Relaxed structures: Ca2NCl

One point defect at a time was put into Ca2NCl: N vacancy; Cl-on-N antisite; Cl vacancy. The perfect cell has 32 atoms. Its lattice was held, and the atoms relaxed.

Ca2NCl (P63/mmc), relaxed in r2SCAN:
{"group": "P6_3/mmc", "cell": {"a": 3.641, "c": 13.217}, "sites": [["Ca", "4f", "1/3", "2/3", 0.0926], ["Cl", "2d", "1/3", "2/3", 0.75], ["N", "2a", 0, 0, 0]]}

Ca2NCl (P63/mmc), relaxed in r2SCAN+D4:
{"group": "P6_3/mmc", "cell": {"a": 3.631, "c": 13.17}, "sites": [["Ca", "4f", "1/3", "2/3", 0.0928], ["Cl", "2d", "1/3", "2/3", 0.75], ["N", "2a", 0, 0, 0]]}

A neutral N vacancy in Ca2NCl (P63/mmc), 32-atom cell, spin-polarized, relaxed in r2SCAN:
{"group": "P-3m1", "cell": {"a": 7.282, "c": 13.217}, "sites": [["Ca", "2d", "1/3", "2/3", 0.0958], ["Ca", "2d", "1/3", "2/3", 0.4075], ["Ca", "6i", 0.1663, 0.3326, 0.5921], ["Ca", "6i", 0.1745, 0.349, 0.9035], ["Cl", "2d", "1/3", "2/3", 0.7488], ["Cl", "6i", 0.1661, 0.3323, 0.2493], ["N", "1b", 0, 0, 0.5], ["N", "3e", 0, 0.5, 0], ["N", "3f", 0, 0.5, 0.5]]}

A neutral N vacancy in Ca2NCl (P63/mmc), 32-atom cell, spin-polarized, relaxed in PBEsol:
{"group": "P-3m1", "cell": {"a": 7.216, "c": 13.123}, "sites": [["Ca", "2d", "1/3", "2/3", 0.0963], ["Ca", "2d", "1/3", "2/3", 0.407], ["Ca", "6i", 0.1663, 0.3326, 0.5925], ["Ca", "6i", 0.1745, 0.349, 0.9033], ["Cl", "2d", "1/3", "2/3", 0.7489], ["Cl", "6i", 0.1659, 0.3319, 0.249], ["N", "1b", 0, 0, 0.5], ["N", "3e", 0, 0.5, 0], ["N", "3f", 0, 0.5, 0.5]]}

A neutral N vacancy in Ca2NCl (P63/mmc), 32-atom cell, spin-polarized, relaxed in r2SCAN+D4:
{"group": "P-3m1", "cell": {"a": 7.262, "c": 13.17}, "sites": [["Ca", "2d", "1/3", "2/3", 0.096], ["Ca", "2d", "1/3", "2/3", 0.4073], ["Ca", "6i", 0.1663, 0.3326, 0.5923], ["Ca", "6i", 0.1744, 0.3487, 0.9034], ["Cl", "2d", "1/3", "2/3", 0.7487], ["Cl", "6i", 0.1661, 0.3322, 0.2493], ["N", "1b", 0, 0, 0.5], ["N", "3e", 0, 0.5, 0], ["N", "3f", 0, 0.5, 0.5]]}

A neutral Cl-on-N antisite in Ca2NCl (P63/mmc), 32-atom cell, relaxed in r2SCAN:
{"group": "P-3m1", "cell": {"a": 7.282, "c": 13.217}, "sites": [["Ca", "2d", "1/3", "2/3", 0.0942], ["Ca", "2d", "1/3", "2/3", 0.4071], ["Ca", "6i", 0.1661, 0.3322, 0.592], ["Ca", "6i", 0.1814, 0.3628, 0.8993], ["Cl", "1a", 0, 0, 0], ["Cl", "2d", "1/3", "2/3", 0.7448], ["Cl", "6i", 0.1658, 0.3315, 0.2489], ["N", "1b", 0, 0, 0.5], ["N", "3e", 0, 0.5, 0], ["N", "3f", 0, 0.5, 0.5]]}

A neutral Cl-on-N antisite in Ca2NCl (P63/mmc), 32-atom cell, relaxed in PBEsol:
{"group": "P-3m1", "cell": {"a": 7.216, "c": 13.123}, "sites": [["Ca", "2d", "1/3", "2/3", 0.0946], ["Ca", "2d", "1/3", "2/3", 0.4067], ["Ca", "6i", 0.1661, 0.3321, 0.5924], ["Ca", "6i", 0.1811, 0.3622, 0.8989], ["Cl", "1a", 0, 0, 0], ["Cl", "2d", "1/3", "2/3", 0.7451], ["Cl", "6i", 0.1657, 0.3314, 0.2486], ["N", "1b", 0, 0, 0.5], ["N", "3e", 0, 0.5, 0], ["N", "3f", 0, 0.5, 0.5]]}

A neutral Cl-on-N antisite in Ca2NCl (P63/mmc), 32-atom cell, relaxed in r2SCAN+D4:
{"group": "P-3m1", "cell": {"a": 7.262, "c": 13.17}, "sites": [["Ca", "2d", "1/3", "2/3", 0.0944], ["Ca", "2d", "1/3", "2/3", 0.4069], ["Ca", "6i", 0.1661, 0.3322, 0.5921], ["Ca", "6i", 0.1813, 0.3626, 0.8991], ["Cl", "1a", 0, 0, 0], ["Cl", "2d", "1/3", "2/3", 0.7447], ["Cl", "6i", 0.1658, 0.3315, 0.2488], ["N", "1b", 0, 0, 0.5], ["N", "3e", 0, 0.5, 0], ["N", "3f", 0, 0.5, 0.5]]}

A neutral Cl vacancy in Ca2NCl (P63/mmc), 32-atom cell, spin-polarized, relaxed in r2SCAN:
{"group": "P-6m2", "cell": {"a": 7.282, "c": 13.217}, "sites": [["Ca", "2g", 0, 0, 0.3421], ["Ca", "2i", "2/3", "1/3", 0.1571], ["Ca", "6n", 0.0002, 0.5001, 0.3422], ["Ca", "6n", 0.1662, 0.3325, 0.1565], ["Cl", "1f", "2/3", "1/3", 0.5], ["Cl", "3j", 0.0002, 0.5001, 0], ["Cl", "3k", 0.1667, 0.3334, 0.5], ["N", "2h", "1/3", "2/3", 0.2491], ["N", "6n", 0.3335, 0.1668, 0.2497]]}

A neutral Cl vacancy in Ca2NCl (P63/mmc), 32-atom cell, spin-polarized, relaxed in PBEsol:
{"group": "P-6m2", "cell": {"a": 7.216, "c": 13.123}, "sites": [["Ca", "2g", 0, 0, 0.3426], ["Ca", "2i", "2/3", "1/3", 0.1567], ["Ca", "6n", 0.0001, 0.5001, 0.3427], ["Ca", "6n", 0.1663, 0.3326, 0.1563], ["Cl", "1f", "2/3", "1/3", 0.5], ["Cl", "3j", 0.0005, 0.5003, 0], ["Cl", "3k", 0.1667, 0.3334, 0.5], ["N", "2h", "1/3", "2/3", 0.2492], ["N", "6n", 0.3335, 0.1668, 0.2498]]}

A neutral Cl vacancy in Ca2NCl (P63/mmc), 32-atom cell, spin-polarized, relaxed in r2SCAN+D4:
{"group": "P-6m2", "cell": {"a": 7.262, "c": 13.17}, "sites": [["Ca", "2h", "1/3", "2/3", 0.1569], ["Ca", "2i", "2/3", "1/3", 0.3423], ["Ca", "6n", 0.1665, 0.333, 0.3424], ["Ca", "6n", 0.3344, 0.1672, 0.1562], ["Cl", "1d", "1/3", "2/3", 0.5], ["Cl", "3j", 0.1666, 0.3331, 0], ["Cl", "3k", 0.3332, 0.1666, 0.5], ["N", "2g", 0, 0, 0.2491], ["N", "6n", 0.0002, 0.5001, 0.2497]]}
